Relaxed structures: Cd6S4SeTe

In Cd6S4SeTe, one Cd atom in 12 (next to 3 S and 1 Se) was replaced by Al, In or Hg. All runs used one cell of 24 atoms, in which the atoms and the lattice relaxed.

Cd6S4SeTe (R3), relaxed in rMS-RPBEl (VASP):
{"group": "R3", "cell": {"a": 7.461, "c": 21.073}, "sites": [["Cd", "3a", 0, 0, 0.1618], ["Cd", "3a", 0, 0, 0.4925], ["Cd", "3a", 0, 0, 0.8351], ["Cd", "9b", 0.0242, 0.686, 0.6705], ["S", "3a", 0, 0, 0.959], ["S", "9b", 0.0028, 0.6727, 0.7927], ["Se", "3a", 0, 0, 0.6213], ["Te", "3a", 0, 0, 0.2944]]}

Cd6S4SeTe (R3), relaxed in r2SCAN+D3(BJ) (our DFT code):
{"group": "R3", "cell": {"a": 7.348, "c": 20.766}, "sites": [["Cd", "3a", 0, 0, 0.1637], ["Cd", "3a", 0, 0, 0.5097], ["Cd", "3a", 0, 0, 0.8386], ["Cd", "9b", 0.0033, 0.6431, 0.6623], ["S", "3a", 0, 0, 0.0406], ["S", "9b", 0.0078, 0.6701, 0.8737], ["Se", "3a", 0, 0, 0.3806], ["Te", "3a", 0, 0, 0.7049]]}

Cd6S4SeTe (R3), relaxed in HSE06 (our DFT code):
{"group": "R3", "cell": {"a": 7.401, "c": 20.902}, "sites": [["Cd", "3a", 0, 0, 0.1643], ["Cd", "3a", 0, 0, 0.5083], ["Cd", "3a", 0, 0, 0.8389], ["Cd", "9b", 0.0045, 0.6453, 0.6625], ["S", "3a", 0, 0, 0.0407], ["S", "9b", 0.0067, 0.6696, 0.8738], ["Se", "3a", 0, 0, 0.3793], ["Te", "3a", 0, 0, 0.7054]]}

Al substituting for Cd (next to 3 S and 1 Se) in Cd6S4SeTe (R3), 1 in 12, relaxed in r2SCAN (our DFT code):
24
Lattice="-3.6899 -6.3911 0 7.3798 0 0 -3.6899 -2.1304 13.8458" pbc="T T T"
S -3.69 -6.391 0.814
Te 0 -4.261 0.926
Se 3.69 -2.13 1.109
Cd -3.69 -6.391 3.371
Al 3.69 -2.13 3.56
Cd 0 -4.261 3.742
S 1.188 -6.653 4.213
S -2.666 -4.093 4.213
S 1.478 -2.036 4.213
Cd 1.257 -6.298 6.8
Cd -2.393 -4.331 6.8
Cd 1.136 -2.153 6.8
S 0 -4.261 7.641
Se -3.69 -6.391 7.788
Te 3.69 -2.13 7.867
Cd 0 -4.261 10.249
Cd -3.69 -6.391 10.521
Cd 3.69 -2.13 10.672
S 1.203 -6.326 11.246
S -2.39 -4.27 11.246
S 1.187 -2.186 11.246
Cd 1.09 -6.405 13.777
Cd -2.402 -4.133 13.777
Cd 1.312 -2.244 13.777

Al substituting for Cd (next to 3 S and 1 Se) in Cd6S4SeTe (R3), 1 in 12, relaxed in PBEsol (our DFT code):
24
Lattice="-3.6561 -6.3326 0 7.3122 0 0 -3.6561 -2.1109 13.7364" pbc="T T T"
S -3.656 -6.333 0.827
Te 0 -4.222 0.871
Se 3.656 -2.111 1.101
Cd -3.656 -6.333 3.368
Cd 0 -4.222 3.645
Al 3.656 -2.111 3.556
S 1.163 -6.54 4.191
S -2.589 -4.07 4.191
S 1.426 -2.055 4.191
Cd 1.247 -6.231 6.754
Cd -2.364 -4.297 6.754
Cd 1.116 -2.137 6.754
S 0 -4.222 7.601
Se -3.656 -6.333 7.74
Te 3.656 -2.111 7.792
Cd 0 -4.222 10.178
Cd -3.656 -6.333 10.449
Cd 3.656 -2.111 10.569
S 1.189 -6.272 11.153
S -2.37 -4.226 11.153
S 1.181 -2.167 11.153
Cd 1.062 -6.351 13.662
Cd -2.375 -4.077 13.662
Cd 1.313 -2.237 13.662

Al substituting for Cd (next to 3 S and 1 Se) in Cd6S4SeTe (R3), 1 in 12, relaxed in rMS-RPBEl (VASP):
24
Lattice="-3.7278 -6.4568 0 7.4557 0 0 -3.7278 -2.1523 13.9751" pbc="T T T"
S -3.728 -6.457 0.826
Te 0 -4.305 0.903
Se 3.728 -2.152 1.123
Cd -3.728 -6.457 3.407
Al 3.728 -2.152 3.604
Cd 0 -4.305 3.72
S 1.181 -6.716 4.257
S -2.679 -4.122 4.257
S 1.498 -2.076 4.257
Cd 1.263 -6.371 6.88
Cd -2.421 -4.365 6.88
Cd 1.158 -2.177 6.88
S 0 -4.305 7.721
Se -3.728 -6.457 7.851
Te 3.728 -2.152 7.926
Cd 0 -4.305 10.366
Cd -3.728 -6.457 10.618
Cd 3.728 -2.152 10.736
S 1.214 -6.4 11.355
S -2.422 -4.308 11.355
S 1.208 -2.206 11.355
Cd 1.105 -6.475 13.913
Cd -2.432 -4.176 13.913
Cd 1.327 -2.262 13.913

Al substituting for Cd (next to 3 S and 1 Se) in Cd6S4SeTe (R3), 1 in 12, relaxed in r2SCAN+D3(BJ) (our DFT code):
24
Lattice="-3.6692 -6.3552 0 7.3383 0 0 -3.6692 -2.1184 13.7493" pbc="T T T"
S -3.669 -6.355 0.78
Te 0 -4.237 0.982
Se 3.669 -2.118 1.088
Cd -3.669 -6.355 3.315
Al 3.669 -2.118 3.523
Cd 0 -4.237 3.808
S 1.214 -6.641 4.177
S -2.689 -4.087 4.177
S 1.475 -1.983 4.177
Cd 1.251 -6.266 6.741
Cd -2.383 -4.306 6.741
Cd 1.132 -2.138 6.741
S 0 -4.237 7.577
Se -3.669 -6.355 7.735
Te 3.669 -2.118 7.818
Cd 0 -4.237 10.165
Cd -3.669 -6.355 10.443
Cd 3.669 -2.118 10.611
S 1.2 -6.286 11.164
S -2.375 -4.252 11.164
S 1.175 -2.173 11.164
Cd 1.108 -6.364 13.682
Cd -2.397 -4.133 13.682
Cd 1.288 -2.213 13.682

Al substituting for Cd (next to 3 S and 1 Se) in Cd6S4SeTe (R3), 1 in 12, relaxed in HSE06 (our DFT code):
24
Lattice="-3.6959 -6.4014 0 7.3918 0 0 -3.6959 -2.1338 13.8736" pbc="T T T"
S -3.696 -6.401 0.832
Te 0 -4.268 0.87
Se 3.696 -2.134 1.124
Cd -3.696 -6.401 3.404
Al 3.696 -2.134 3.59
Cd 0 -4.268 3.663
S 1.157 -6.625 4.229
S -2.62 -4.091 4.229
S 1.463 -2.087 4.229
Cd 1.256 -6.298 6.822
Cd -2.387 -4.34 6.822
Cd 1.13 -2.164 6.822
S 0 -4.268 7.686
Se -3.696 -6.401 7.802
Te 3.696 -2.134 7.862
Cd 0 -4.268 10.297
Cd -3.696 -6.401 10.544
Cd 3.696 -2.134 10.661
S 1.203 -6.345 11.27
S -2.4 -4.271 11.27
S 1.197 -2.187 11.27
Cd 1.073 -6.419 13.807
Cd -2.4 -4.121 13.807
Cd 1.327 -2.262 13.807

In substituting for Cd (next to 3 S and 1 Se) in Cd6S4SeTe (R3), 1 in 12, spin-polarized, relaxed in r2SCAN (our DFT code):
24
Lattice="-3.7206 -6.4442 0 7.4411 0 0 -3.7206 -2.1481 13.9144" pbc="T T T"
S -3.721 -6.444 0.824
Te 0 -4.296 0.778
Se 3.721 -2.148 0.948
Cd -3.721 -6.444 3.396
Cd 0 -4.296 3.571
In 3.721 -2.148 3.734
S 1.336 -6.334 4.343
S -2.433 -4.434 4.343
S 1.097 -2.121 4.343
Cd 1.319 -6.251 6.898
Cd -2.353 -4.461 6.898
Cd 1.034 -2.177 6.898
Te 3.721 -2.148 7.715
S 0 -4.296 7.832
Se -3.721 -6.444 7.946
Cd 0 -4.296 10.411
Cd 3.721 -2.148 10.517
Cd -3.721 -6.444 10.639
S 1.2 -6.427 11.261
S -2.445 -4.27 11.261
S 1.245 -2.191 11.261
Cd 1.061 -6.477 13.808
Cd -2.419 -4.125 13.808
Cd 1.358 -2.287 13.808

In substituting for Cd (next to 3 S and 1 Se) in Cd6S4SeTe (R3), 1 in 12, spin-polarized, relaxed in PBEsol (our DFT code):
24
Lattice="-3.6843 -6.3814 0 7.3686 0 0 -3.6843 -2.1271 13.8003" pbc="T T T"
S -3.684 -6.381 0.823
Te 0 -4.254 0.769
Se 3.684 -2.127 0.936
Cd -3.684 -6.381 3.368
Cd 0 -4.254 3.535
In 3.684 -2.127 3.701
S 1.321 -6.274 4.311
S -2.41 -4.388 4.311
S 1.089 -2.101 4.311
Cd 1.304 -6.187 6.844
Cd -2.326 -4.417 6.844
Cd 1.022 -2.158 6.844
Te 3.684 -2.127 7.645
S 0 -4.254 7.777
Se -3.684 -6.381 7.886
Cd 0 -4.254 10.333
Cd 3.684 -2.127 10.423
Cd -3.684 -6.381 10.557
S 1.189 -6.367 11.167
S -2.424 -4.228 11.167
S 1.235 -2.168 11.167
Cd 1.05 -6.417 13.69
Cd -2.398 -4.082 13.69
Cd 1.348 -2.263 13.69

In substituting for Cd (next to 3 S and 1 Se) in Cd6S4SeTe (R3), 1 in 12, spin-polarized, relaxed in rMS-RPBEl (VASP):
24
Lattice="-3.7558 -6.5052 0 7.5116 0 0 -3.7558 -2.1684 14.0592" pbc="T T T"
S -3.756 -6.505 0.839
Te 0 -4.337 0.794
Se 3.756 -2.168 0.933
Cd -3.756 -6.505 3.447
Cd 0 -4.337 3.595
In 3.756 -2.168 3.756
S 1.341 -6.395 4.396
S -2.453 -4.469 4.396
S 1.112 -2.146 4.396
Cd 1.316 -6.326 6.978
Cd -2.381 -4.482 6.978
Cd 1.064 -2.202 6.978
Te 3.756 -2.168 7.803
S 0 -4.337 7.92
Se -3.756 -6.505 8.003
Cd 0 -4.337 10.533
Cd 3.756 -2.168 10.614
Cd -3.756 -6.505 10.715
S 1.217 -6.493 11.381
S -2.475 -4.313 11.381
S 1.258 -2.205 11.381
Cd 1.09 -6.541 13.956
Cd -2.454 -4.179 13.956
Cd 1.364 -2.291 13.956

In substituting for Cd (next to 3 S and 1 Se) in Cd6S4SeTe (R3), 1 in 12, spin-polarized, relaxed in r2SCAN+D3(BJ) (our DFT code):
24
Lattice="-3.6999 -6.4085 0 7.3999 0 0 -3.6999 -2.1362 13.834" pbc="T T T"
S -3.7 -6.408 0.814
Te 0 -4.272 0.76
Se 3.7 -2.136 0.969
Cd -3.7 -6.408 3.366
Cd 0 -4.272 3.539
In 3.7 -2.136 3.743
S 1.332 -6.293 4.314
S -2.417 -4.416 4.314
S 1.084 -2.108 4.314
Cd 1.318 -6.213 6.856
Cd -2.339 -4.444 6.856
Cd 1.021 -2.161 6.856
Te 3.7 -2.136 7.658
S 0 -4.272 7.786
Se -3.7 -6.408 7.915
Cd 0 -4.272 10.347
Cd 3.7 -2.136 10.448
Cd -3.7 -6.408 10.596
S 1.19 -6.391 11.194
S -2.429 -4.244 11.194
S 1.239 -2.183 11.194
Cd 1.047 -6.434 13.728
Cd -2.395 -4.098 13.728
Cd 1.348 -2.285 13.728

Hg substituting for Cd (next to 3 S and 1 Se) in Cd6S4SeTe (R3), 1 in 12, relaxed in r2SCAN (our DFT code):
24
Lattice="-3.697 -6.4034 0 7.394 0 0 -3.697 -2.1345 13.9316" pbc="T T T"
S -3.697 -6.403 0.846
Te 0 -4.269 0.804
Se 3.697 -2.134 0.953
Cd -3.697 -6.403 3.416
Cd 0 -4.269 3.591
Hg 3.697 -2.134 3.679
S 1.284 -6.369 4.335
S -2.461 -4.331 4.335
S 1.177 -2.107 4.335
Cd 1.3 -6.233 6.885
Cd -2.351 -4.413 6.885
Cd 1.051 -2.161 6.885
S 0 -4.269 7.822
Te 3.697 -2.134 7.769
Se -3.697 -6.403 7.943
Cd 0 -4.269 10.398
Cd -3.697 -6.403 10.636
Cd 3.697 -2.134 10.557
S 1.195 -6.379 11.291
S -2.424 -4.249 11.291
S 1.23 -2.179 11.291
Cd 1.054 -6.432 13.838
Cd -2.4 -4.1 13.838
Cd 1.346 -2.275 13.838

Hg substituting for Cd (next to 3 S and 1 Se) in Cd6S4SeTe (R3), 1 in 12, relaxed in PBEsol (our DFT code):
24
Lattice="-3.6618 -6.3424 0 7.3235 0 0 -3.6618 -2.1141 13.804" pbc="T T T"
S -3.662 -6.342 0.842
Te 0 -4.228 0.793
Se 3.662 -2.114 0.95
Cd -3.662 -6.342 3.389
Cd 0 -4.228 3.556
Hg 3.662 -2.114 3.65
S 1.27 -6.31 4.294
S -2.438 -4.287 4.294
S 1.168 -2.088 4.294
Cd 1.287 -6.171 6.82
Cd -2.326 -4.372 6.82
Cd 1.039 -2.142 6.82
Te 3.662 -2.114 7.692
S 0 -4.228 7.754
Se -3.662 -6.342 7.875
Cd 0 -4.228 10.305
Cd -3.662 -6.342 10.544
Cd 3.662 -2.114 10.455
S 1.183 -6.319 11.186
S -2.402 -4.207 11.186
S 1.219 -2.158 11.186
Cd 1.042 -6.372 13.71
Cd -2.378 -4.059 13.71
Cd 1.336 -2.253 13.71

Hg substituting for Cd (next to 3 S and 1 Se) in Cd6S4SeTe (R3), 1 in 12, relaxed in rMS-RPBEl (VASP):
24
Lattice="-3.732 -6.464 0 7.464 0 0 -3.732 -2.1547 14.0652" pbc="T T T"
Te 0 -4.309 0.822
S -3.732 -6.464 0.864
Se 3.732 -2.155 0.94
Cd -3.732 -6.464 3.474
Cd 0 -4.309 3.618
Hg 3.732 -2.155 3.667
S 1.284 -6.437 4.38
S -2.485 -4.358 4.38
S 1.201 -2.133 4.38
Cd 1.297 -6.308 6.958
Cd -2.379 -4.433 6.958
Cd 1.082 -2.187 6.958
S 0 -4.309 7.903
Te 3.732 -2.155 7.854
Se -3.732 -6.464 7.991
Cd 0 -4.309 10.515
Cd 3.732 -2.155 10.648
Cd -3.732 -6.464 10.705
S 1.212 -6.444 11.404
S -2.455 -4.291 11.404
S 1.243 -2.193 11.404
Cd 1.085 -6.499 13.979
Cd -2.439 -4.154 13.979
Cd 1.354 -2.275 13.979

Hg substituting for Cd (next to 3 S and 1 Se) in Cd6S4SeTe (R3), 1 in 12, relaxed in r2SCAN+D3(BJ) (our DFT code):
24
Lattice="-3.6756 -6.3663 0 7.3512 0 0 -3.6756 -2.1221 13.8621" pbc="T T T"
S -3.676 -6.366 0.839
Te 0 -4.244 0.794
Se 3.676 -2.122 0.963
Cd -3.676 -6.366 3.392
Cd 0 -4.244 3.567
Hg 3.676 -2.122 3.679
S 1.279 -6.331 4.312
S -2.447 -4.309 4.312
S 1.167 -2.093 4.312
Cd 1.299 -6.194 6.849
Cd -2.338 -4.394 6.849
Cd 1.04 -2.144 6.849
Te 3.676 -2.122 7.724
S 0 -4.244 7.782
Se -3.676 -6.366 7.918
Cd 0 -4.244 10.34
Cd 3.676 -2.122 10.499
Cd -3.676 -6.366 10.597
S 1.185 -6.34 11.233
S -2.408 -4.222 11.233
S 1.223 -2.17 11.233
Cd 1.042 -6.39 13.767
Cd -2.38 -4.074 13.767
Cd 1.337 -2.269 13.767

Hg substituting for Cd (next to 3 S and 1 Se) in Cd6S4SeTe (R3), 1 in 12, relaxed in HSE06 (our DFT code):
24
Lattice="-3.701 -6.4103 0 7.402 0 0 -3.701 -2.1368 13.9485" pbc="T T T"
Te 0 -4.274 0.813
S -3.701 -6.41 0.85
Se 3.701 -2.137 0.945
Cd -3.701 -6.41 3.43
Cd 0 -4.274 3.601
Hg 3.701 -2.137 3.662
S 1.278 -6.385 4.34
S -2.467 -4.325 4.34
S 1.189 -2.111 4.34
Cd 1.294 -6.245 6.894
Cd -2.355 -4.408 6.894
Cd 1.061 -2.167 6.894
S 0 -4.274 7.831
Te 3.701 -2.137 7.788
Se -3.701 -6.41 7.936
Cd 0 -4.274 10.416
Cd -3.701 -6.41 10.632
Cd 3.701 -2.137 10.576
S 1.199 -6.387 11.307
S -2.43 -4.256 11.307
S 1.23 -2.178 11.307
Cd 1.062 -6.443 13.858
Cd -2.409 -4.109 13.858
Cd 1.347 -2.269 13.858
